Orthorhombic K2VPbAs2 from first principles

The starting structure is that of K2NaGaAs2 (Ibam), with Ga replaced by V, and Na replaced by Pb.

Method
VASP relaxed the atoms and the lattice in PBE, with PBE PAW potentials (K_sv, V_pv, As, Pb_d), a 520 eV cutoff, Gaussian smearing of 0.1 eV and 5×5×5 k-points along the computed cell's own vectors. The spins are collinear and spin–orbit coupling is left out, so no moment has an orbital part. An atom's moment is the part within a sphere round it, so the atoms' moments needn't add up to the cell's. In a test, such moments on V to Ni lay typically 0.2 to 0.4 μB from measured ordered moments. In a test, a search of spin orders like the one below ended with antiparallel spins for three in four known antiferromagnets, and with parallel ones for seven in eight ferromagnets.

Computing times, on virtual CPUs of a shared Intel Xeon server
Method | k-points | Work | Runs | Total CPU time
PBE (VASP) | 5×5×5 | 1 cell of 12 atoms, relaxed | 8 | 16 h
A total includes any relaxation, mostly from another method's geometry, and further runs for band edges, spin states, other properties or references, whose cells and meshes can differ.

A machine-learned potential finds that the relaxed structure, once disturbed, distorts and gains about 51 meV per atom or more. The PBE formation energy is against the pure elements, each relaxed by the same method, and has no fitted corrections. In a test on known compounds, such values lay typically 0.05 eV per atom from measured enthalpies, and over 0.18 in one case of ten. It doesn't show whether the crystal is stable against other compounds.

Structure
The crystal is orthorhombic, Ibam (No. 72), with a = 7.622 Å, b = 15.232 Å, c = 6.276 Å. These and the sites are of the conventional cell, and the computed one has 12 atoms.

Element | Site | Position | Spin moment in PBE (μB)
K | 8j | 0.2514, 0.3204, 0 | 0.00
V | 4a | 0, 0, 1/4 | 1.33
As | 8j | 0.1575, 0.0969, 0 | −0.08
Pb | 4b | 0, 1/2, 1/4 | 0.00

Results
Net spin moment of the 12-atom cell: PBE gives 2.51 μB
Formation energy: PBE gives −0.261 eV/atom
Volume: PBE gives 30.36 Å³ per atom

In PBE the state given has parallel spins, and no gap or one of under 0.1 eV. Its spins started with sizes of 2.5 μB on V. The crystal was first relaxed from a start with parallel spins, and two other patterns of signs were then tried at that geometry. The first state is the one given. The nearest other had antiparallel spins that cancel, and lay within 1 meV per atom of V of it, above or below. So small a difference leaves the true order open. The relaxation kept the symmetry of the atoms and their starting spins. Any distortions of under 0.02 Å were then averaged out.